K5NCl2 (R-3m)

K5NCl2 was built from Li5NCl2 (R-3m) by replacing Li by K.

We optimised the atoms and lattice with plane-wave r2SCAN in VASP, keeping the symmetry. We then ran rVV10 (Quantum ESPRESSO) on the result. For comparison we relaxed it with PBEsol (VASP) and the machine-learned potential PET-MAD-S 1.6.

Computing times, on virtual CPUs of a shared AMD EPYC server
Method | k-points | One run
r2SCAN (VASP) | 8×8×8 | not given
PBEsol (VASP) | 8×8×8 | not given
rVV10 (Quantum ESPRESSO) | 8×8×8 | 13 min on 6 CPUs
LAK (VASP) | 8×8×8 | not given
HSE06 (VASP) | 8×8×8 | not given
PET-MAD-S 1.6 | n/a | under 1 s on 1 CPU
One run is the wall time to compute the 8-atom cell from scratch, at fixed geometry with those k-points, plus any analysis of its bands, orbitals and charges, which differs between methods. HSE06 (VASP) takes its exact exchange from every second k-point along each axis.

The density of states is a broadened average over interpolated bands, and can be 20% or more from the value at the Fermi level itself.

data_K5NCl2
_symmetry_space_group_name_H-M 'R-3m'
_symmetry_Int_Tables_number 166
_cell_length_a 4.94
_cell_length_b 4.94
_cell_length_c 34.628
_cell_angle_alpha 90
_cell_angle_beta 90
_cell_angle_gamma 120
loop_
_atom_site_label
_atom_site_fract_x
_atom_site_fract_y
_atom_site_fract_z
K1 0 0 0
K2 0 0 0.1855
K3 0 0 0.4221
N1 0 0 0.5
Cl1 0 0 0.2875

Property | Method and value
Formation energy (eV/atom) | r2SCAN gives −0.874, PBEsol gives −0.746, PET-MAD-S 1.6 gives −0.915
Volume per atom (Å³) | r2SCAN gives 30.50, PBEsol gives 30.07, PET-MAD-S 1.6 gives 30.49
Bulk modulus (GPa) | PBEsol gives 15, PET-MAD-S 1.6 gives 16
Density of states at E_F (states/eV per atom) | r2SCAN gives 0.45, PBEsol gives 0.48, rVV10 gives 0.53
Shear modulus (GPa) | PBEsol gives 7, PET-MAD-S 1.6 gives 7
Debye temperature from elasticity (K) | PBEsol gives 208, PET-MAD-S 1.6 gives 207
Highest phonon at Γ (cm⁻¹) | PBEsol gives 289, PET-MAD-S 1.6 gives 307

It has no band gap in r2SCAN, and the states at the Fermi level are mainly N p.

At 0 K, PBEsol finds no imaginary vibration at the zone centre.